Relaxed structures: NbFeSb

Hydrostatic pressure was applied to NbFeSb. The atoms and the lattice relaxed at each pressure.

NbFeSb (F-43m), at 3 GPa, relaxed in PBEsol (VASP):
{"group": "F-43m", "cell": {"a": 5.857}, "sites": [["Fe", "4c", 0.25, 0.25, 0.25], ["Nb", "4a", 0, 0, 0], ["Sb", "4b", 0, 0, 0.5]]}

NbFeSb (F-43m), at 3 GPa, relaxed in LDA (ABINIT):
{"group": "F-43m", "cell": {"a": 5.818}, "sites": [["Fe", "4c", 0.25, 0.25, 0.25], ["Nb", "4a", 0, 0, 0], ["Sb", "4b", 0, 0, 0.5]]}

NbFeSb (F-43m), at 6 GPa, relaxed in PBEsol (VASP):
{"group": "F-43m", "cell": {"a": 5.828}, "sites": [["Fe", "4c", 0.25, 0.25, 0.25], ["Nb", "4a", 0, 0, 0], ["Sb", "4b", 0, 0, 0.5]]}

NbFeSb (F-43m), at 6 GPa, relaxed in LDA (ABINIT):
{"group": "F-43m", "cell": {"a": 5.791}, "sites": [["Fe", "4c", 0.25, 0.25, 0.25], ["Nb", "4a", 0, 0, 0], ["Sb", "4b", 0, 0, 0.5]]}

NbFeSb (F-43m), at 12 GPa, relaxed in PBEsol (VASP):
{"group": "F-43m", "cell": {"a": 5.776}, "sites": [["Fe", "4c", 0.25, 0.25, 0.25], ["Nb", "4a", 0, 0, 0], ["Sb", "4b", 0, 0, 0.5]]}

NbFeSb (F-43m), at 12 GPa, relaxed in LDA (ABINIT):
{"group": "F-43m", "cell": {"a": 5.742}, "sites": [["Fe", "4c", 0.25, 0.25, 0.25], ["Nb", "4a", 0, 0, 0], ["Sb", "4b", 0, 0, 0.5]]}
